Orthorhombic ZrPtCu2 from first principles

This crystal was modelled from ZrPtPd2 (Cmcm) by replacing Pd by Cu.

Our DFT code relaxed the cell in PBEsol, with our DFT code's soft PAW datasets, plane waves to 420 eV, Gaussian smearing of 0.1 eV. That geometry also served for the hybrid HSE06 (our DFT code) and the hybrid HISS (our DFT code).

Computing times, on virtual CPUs of a shared AMD EPYC server
Method | k-points | One run
PBEsol (our DFT code) | 8×8×8 | 62 s on 1 CPU
rSCAN (VASP) | 8×8×8 | not given
HSE06 (our DFT code) | 7×7×7 | 71 s on 8 CPUs
HISS (our DFT code) | 7×7×7 | 79 s on 8 CPUs
One run is the wall time to compute the 8-atom cell from scratch, at fixed geometry with those k-points, plus any analysis of its bands, orbitals and charges, which differs between methods.

HSE06 tends to make a metal's bands too wide and its moments too large, so a GGA is often nearer to measurement. HISS tends to make a metal's bands too wide and its moments too large, so a GGA is often nearer to measurement. HISS is a doubly range-separated hybrid on PBE, with exact exchange only at middle range. The density of states is a broadened average over interpolated bands, and can be 20% or more from the value at the Fermi level itself.

The crystal is orthorhombic (Cmcm). Its primitive cell in POSCAR format:
ZrPtCu2
1.0
2.653 -5.3913 0
2.653 5.3913 0
0 0 4.2278
Zr Cu Pt
2 4 2
Direct
0.7956 0.2044 0.25
0.2044 0.7956 0.75
0.8278 0.7035 0.25
0.1722 0.2965 0.75
0.7035 0.8278 0.75
0.2965 0.1722 0.25
0.3621 0.6379 0.25
0.6379 0.3621 0.75

Property | Method and value
Formation energy (eV/atom) | PBEsol gives −0.476
Volume per atom (Å³) | PBEsol gives 15.12
Bulk modulus (GPa) | PBEsol gives 157
Density of states at E_F (states/eV per atom) | PBEsol gives 0.54, HSE06 gives 0.41, HISS gives 0.39
Shear modulus (GPa) | PBEsol gives 34
Debye temperature from elasticity (K) | PBEsol gives 236
Highest phonon at Γ (cm⁻¹) | PBEsol gives 228

It has no band gap in PBEsol. It has none in HSE06 or HISS either. The machine-learned potential MACE-MPA-0 has no result, as it relaxes the crystal to another structure.

At 0 K, PBEsol finds an imaginary vibration in a supercell of 96 atoms, which may only come from too few k-points.